Pb2HfNbO6 (I4/m)

Pb2HfNbO6 was derived from Pb2HfTiO6 (I4/m; itself made from SrTiO3 by substitution) by replacing Ti by Nb.

VASP relaxed the cell in PBE, with PBE PAW potentials (O, Nb_sv, Hf_pv, Pb_d), a 520 eV cutoff, Gaussian smearing of 0.1 eV. A copy was also relaxed with the machine-learned potential SevenNet-l3i5.

Computing times, on virtual CPUs of a shared server
Method | k-points | One run
PBE (VASP) | 7×7×7 | 3.3 min on 2 CPUs
SevenNet-l3i5 | n/a | under 1 s on 1 CPU
One run is the wall time to compute the 10-atom cell from scratch, at fixed geometry with those k-points, plus any analysis of its bands, orbitals and charges, which differs between methods.

The density of states is a broadened average over interpolated bands, and can be 20% or more from the value at the Fermi level itself.

data_Pb2HfNbO6
_symmetry_space_group_name_H-M 'I4/m'
_symmetry_Int_Tables_number 87
_cell_length_a 5.783
_cell_length_b 5.783
_cell_length_c 8.296
_cell_angle_alpha 90
_cell_angle_beta 90
_cell_angle_gamma 90
loop_
_atom_site_label
_atom_site_fract_x
_atom_site_fract_y
_atom_site_fract_z
O1 0.217 0.2906 0
O2 0 0 0.2533
Nb1 0 0 0.5
Hf1 0 0 0
Pb1 0 0.5 0.25

Method | Formation energy (eV/atom) | Volume per atom (Å³) | Bulk modulus (GPa) | Density of states at E_F (states/eV per atom)
PBE | −2.268 | 13.87 | n/a | 0.41
SevenNet-l3i5 | −2.222 | 14.03 | 155 | n/a

It has no band gap in PBE.

At 0 K, SevenNet-l3i5 finds a vibration that is very soft or unstable.